Relaxed structures: HfZr3O8

Films of HfZr3O8 with (001) faces were cut to different thicknesses. Each has the bulk's composition, and bare surfaces. Indices refer to the conventional cell of the ordered crystal (Immm). On the tetragonal axes of the simpler crystal in which Zr and Hf aren't told apart, (001) is of the type {110}. The in-plane lattice was held at the bulk's, and all atoms relaxed.

The (001) surface of HfZr3O8 (Immm), 3.5 Å film, relaxed in PBE:
12
Lattice="6.9202 0 0 0 6.515 0 0 0 15.6875" pbc="T T F"
O 3.46 1.636 6.56
O 3.46 4.879 6.56
O 1.242 0 7.844
Zr 3.46 0 7.844
O 5.678 0 7.844
Zr 0 1.628 7.844
O 1.252 3.258 7.844
Hf 3.46 3.258 7.844
O 5.668 3.258 7.844
Zr 0 4.887 7.844
O 3.46 1.636 9.128
O 3.46 4.879 9.128

The (001) surface of HfZr3O8 (Immm), 6.9 Å film, relaxed in PBE:
24
Lattice="6.9202 0 0 0 6.515 0 0 0 19.1514" pbc="T T F"
O 3.46 1.639 6.383
O 3.46 4.876 6.383
Zr 3.46 0 7.464
Hf 3.46 3.258 7.514
O 1.306 0 7.753
O 5.614 0 7.753
O 1.315 3.258 7.761
O 5.605 3.258 7.761
Zr 0 1.627 8.132
Zr 0 4.888 8.132
O 3.46 1.645 9.093
O 3.46 4.87 9.093
O 0 1.612 10.059
O 0 4.903 10.059
Zr 3.46 1.63 11.02
Zr 3.46 4.885 11.02
O 2.145 0 11.391
O 4.775 0 11.391
O 2.154 3.258 11.398
O 4.767 3.258 11.398
Hf 0 0 11.637
Zr 0 3.258 11.688
O 0 1.619 12.768
O 0 4.896 12.768

The (001) surface of HfZr3O8 (Immm), 10.4 Å film, relaxed in PBE:
36
Lattice="6.9202 0 0 0 6.515 0 0 0 22.6154" pbc="T T F"
O 3.46 1.635 6.549
O 3.46 4.88 6.549
O 1.272 0 7.685
Zr 3.46 0 7.657
O 5.648 0 7.685
O 1.283 3.258 7.696
Hf 3.46 3.258 7.712
O 5.637 3.258 7.696
Zr 0 1.627 7.962
Zr 0 4.888 7.962
O 3.46 1.651 9.224
O 3.46 4.865 9.224
O 0 1.615 9.954
O 0 4.9 9.954
Hf 0 0 11.308
O 2.062 0 11.308
O 4.858 0 11.308
Zr 3.46 1.626 11.308
Zr 0 3.258 11.308
O 2.058 3.258 11.308
O 4.862 3.258 11.308
Zr 3.46 4.889 11.308
O 0 1.615 12.662
O 0 4.9 12.662
O 3.46 1.651 13.391
O 3.46 4.865 13.391
Zr 0 1.627 14.654
Zr 0 4.888 14.654
O 1.272 0 14.931
O 5.648 0 14.931
O 1.283 3.258 14.919
Hf 3.46 3.258 14.904
O 5.637 3.258 14.919
Zr 3.46 0 14.959
O 3.46 1.635 16.066
O 3.46 4.88 16.066
